Relaxed structures: Ti2MoPtSi4

Biaxial strain was applied to Ti2MoPtSi4 in the (001) plane. Positive strain is tensile. Indices refer to the conventional cell of the ordered crystal (Pm). The atoms and the rest of the lattice relaxed, so that the only stress is the imposed one.

Ti2MoPtSi4 (Pm), unstable to distortion according to a learned potential, relaxed in r2SCAN (VASP):
{"group": "Pm", "cell": {"a": 4.82, "b": 3.739, "c": 6.484, "beta": 92.48}, "sites": [["Mo", "1b", 0.3772, 0.5, 0.2948], ["Pt", "1b", 0.1053, 0.5, 0.8516], ["Si", "1a", 0.1572, 0, 0.5524], ["Si", "1a", 0.3498, 0, 0.0315], ["Si", "1b", 0.6352, 0.5, 0.9534], ["Si", "1b", 0.8598, 0.5, 0.4548], ["Ti", "1a", 0.6463, 0, 0.6763], ["Ti", "1a", 0.8692, 0, 0.1851]]}

Ti2MoPtSi4 (Pm), unstable to distortion according to a learned potential, relaxed in PBEsol (GPAW):
{"group": "Pm", "cell": {"a": 4.833, "b": 3.749, "c": 6.368, "beta": 92.8}, "sites": [["Mo", "1b", 0.3753, 0.5, 0.2973], ["Pt", "1b", 0.1037, 0.5, 0.8489], ["Si", "1a", 0.1604, 0, 0.5535], ["Si", "1a", 0.3481, 0, 0.0326], ["Si", "1b", 0.6351, 0.5, 0.9538], ["Si", "1b", 0.8594, 0.5, 0.4537], ["Ti", "1a", 0.6503, 0, 0.6764], ["Ti", "1a", 0.8677, 0, 0.1837]]}

Ti2MoPtSi4 (Pm), +1% biaxial strain in the (001) plane, relaxed in r2SCAN (VASP):
{"group": "Pm", "cell": {"a": 4.868, "b": 3.776, "c": 6.395, "beta": 93.24}, "sites": [["Mo", "1b", 0.3792, 0.5, 0.2942], ["Pt", "1b", 0.0967, 0.5, 0.8554], ["Si", "1a", 0.1604, 0, 0.5543], ["Si", "1a", 0.3489, 0, 0.0291], ["Si", "1b", 0.6303, 0.5, 0.9527], ["Si", "1b", 0.8638, 0.5, 0.4556], ["Ti", "1a", 0.6508, 0, 0.6752], ["Ti", "1a", 0.8698, 0, 0.1835]]}

Ti2MoPtSi4 (Pm), +1% biaxial strain in the (001) plane, relaxed in PBEsol (GPAW):
{"group": "Pm", "cell": {"a": 4.883, "b": 3.788, "c": 6.27, "beta": 94.05}, "sites": [["Mo", "1b", 0.3782, 0.5, 0.2966], ["Pt", "1b", 0.0898, 0.5, 0.8571], ["Si", "1a", 0.1675, 0, 0.5564], ["Si", "1a", 0.3454, 0, 0.0288], ["Si", "1b", 0.6259, 0.5, 0.9518], ["Si", "1b", 0.8668, 0.5, 0.4542], ["Ti", "1a", 0.6593, 0, 0.674], ["Ti", "1a", 0.8671, 0, 0.1812]]}

Ti2MoPtSi4 (Pm), +2% biaxial strain in the (001) plane, relaxed in r2SCAN (VASP):
{"group": "Pm", "cell": {"a": 4.917, "b": 3.814, "c": 6.309, "beta": 96.14}, "sites": [["Mo", "1b", 0.3882, 0.5, 0.2944], ["Pt", "1b", 0.0654, 0.5, 0.8775], ["Si", "1a", 0.1835, 0, 0.5524], ["Si", "1a", 0.3367, 0, 0.0158], ["Si", "1b", 0.6054, 0.5, 0.9468], ["Si", "1b", 0.8848, 0.5, 0.4606], ["Ti", "1a", 0.6739, 0, 0.6711], ["Ti", "1a", 0.8621, 0, 0.1814]]}

Ti2MoPtSi4 (Pm), +2% biaxial strain in the (001) plane, relaxed in PBEsol (GPAW):
{"group": "Pm", "cell": {"a": 4.934, "b": 3.825, "c": 6.191, "beta": 97.05}, "sites": [["Mo", "1b", 0.3894, 0.5, 0.2984], ["Pt", "1b", 0.0596, 0.5, 0.8809], ["Si", "1a", 0.1923, 0, 0.5527], ["Si", "1a", 0.3321, 0, 0.016], ["Si", "1b", 0.5977, 0.5, 0.942], ["Si", "1b", 0.8898, 0.5, 0.4604], ["Ti", "1a", 0.6823, 0, 0.6701], ["Ti", "1a", 0.8569, 0, 0.1794]]}

Ti2MoPtSi4 (Pm), +3% biaxial strain in the (001) plane, relaxed in r2SCAN (VASP):
{"group": "Pm", "cell": {"a": 4.967, "b": 3.851, "c": 6.236, "beta": 97.4}, "sites": [["Mo", "1b", 0.3937, 0.5, 0.2973], ["Pt", "1b", 0.0535, 0.5, 0.8889], ["Si", "1a", 0.1965, 0, 0.5463], ["Si", "1a", 0.3294, 0, 0.0058], ["Si", "1b", 0.5937, 0.5, 0.9429], ["Si", "1b", 0.895, 0.5, 0.4661], ["Ti", "1a", 0.6834, 0, 0.6714], ["Ti", "1a", 0.8548, 0, 0.1813]]}

Ti2MoPtSi4 (Pm), +3% biaxial strain in the (001) plane, relaxed in PBEsol (GPAW):
{"group": "Pm", "cell": {"a": 4.983, "b": 3.863, "c": 6.117, "beta": 98.02}, "sites": [["Mo", "1b", 0.394, 0.5, 0.3016], ["Pt", "1b", 0.0513, 0.5, 0.8898], ["Si", "1a", 0.2024, 0, 0.5466], ["Si", "1a", 0.3264, 0, 0.0092], ["Si", "1b", 0.5885, 0.5, 0.938], ["Si", "1b", 0.8976, 0.5, 0.4649], ["Ti", "1a", 0.6893, 0, 0.6701], ["Ti", "1a", 0.8506, 0, 0.1796]]}

Ti2MoPtSi4 (Pm), +3% biaxial strain in the (001) plane, other dimensions held, relaxed in r2SCAN (VASP):
{"group": "Pm", "cell": {"a": 4.965, "b": 3.851, "c": 6.484, "beta": 92.57}, "sites": [["Mo", "1b", 0.3836, 0.5, 0.2904], ["Pt", "1b", 0.0936, 0.5, 0.8687], ["Si", "1a", 0.1604, 0, 0.5531], ["Si", "1a", 0.3496, 0, 0.0279], ["Si", "1b", 0.6282, 0.5, 0.951], ["Si", "1b", 0.8643, 0.5, 0.4533], ["Ti", "1a", 0.6518, 0, 0.6738], ["Ti", "1a", 0.8683, 0, 0.1818]]}

Ti2MoPtSi4 (Pm), +3% biaxial strain in the (001) plane, other dimensions held, relaxed in PBEsol (GPAW):
{"group": "Pm", "cell": {"a": 4.979, "b": 3.863, "c": 6.367, "beta": 92.93}, "sites": [["Mo", "1b", 0.3812, 0.5, 0.2933], ["Pt", "1b", 0.0911, 0.5, 0.8635], ["Si", "1a", 0.1655, 0, 0.5558], ["Si", "1a", 0.3467, 0, 0.0296], ["Si", "1b", 0.6271, 0.5, 0.951], ["Si", "1b", 0.8651, 0.5, 0.4525], ["Ti", "1a", 0.6573, 0, 0.6735], ["Ti", "1a", 0.8659, 0, 0.1807]]}
